Relaxed structures: NaLiNb2O6

The amount of N in NaLiNb2O6 was varied, by putting it in place of one O atom (3-fold site) in cells of 20 and 10 atoms. In each cell the atoms and the lattice relaxed.

N substituting for O (3-fold site) in NaLiNb2O6 (R3), 8.33% N, spin-polarized, relaxed in PBEsol (VASP):
20
Lattice="-2.665 4.6493 -0.0332 2.7028 4.6714 -0.0328 -0.0133 -3.0403 -9.2096" pbc="T T T"
O -1.023 1.087 -8.368
O 1.542 0.422 -8.334
O -0.38 -1.502 -8.25
Na 0.008 3.118 -7.976
Nb -0.033 0.074 -6.9
O 0.57 1.643 -6.021
O -1.568 3.477 -6.025
O 1.079 4.445 -5.991
Li 0 6.279 -5.33
Nb -0.026 3.145 -4.688
O -1.189 2.004 -3.782
O 1.577 2.72 -3.763
O -0.402 4.743 -3.722
Na -0.023 0.044 -3.342
Nb -0.033 6.261 -2.369
O 0.597 7.813 -1.459
N 1.2 5.088 -1.404
O -1.579 5.923 -1.351
Li -0.069 2.94 -0.597
Nb 0.023 9.272 -0.073

N substituting for O (3-fold site) in NaLiNb2O6 (R3), 16.7% N, spin-polarized, relaxed in PBEsol (VASP):
10
Lattice="-2.6871 4.6911 -0.0562 2.7306 4.717 -0.0459 2.6932 -1.5028 -4.5817" pbc="T T T"
O 1.65 2.669 -3.79
O 1.544 6.716 -3.82
O 2.331 0.045 -3.581
Na 2.698 4.725 -3.443
Nb 2.632 1.669 -2.325
O 0.585 7.929 -1.504
N 1.242 5.209 -1.415
O 1.121 1.322 -1.276
Li -0.104 2.986 -0.644
Nb 2.689 4.684 -0.077
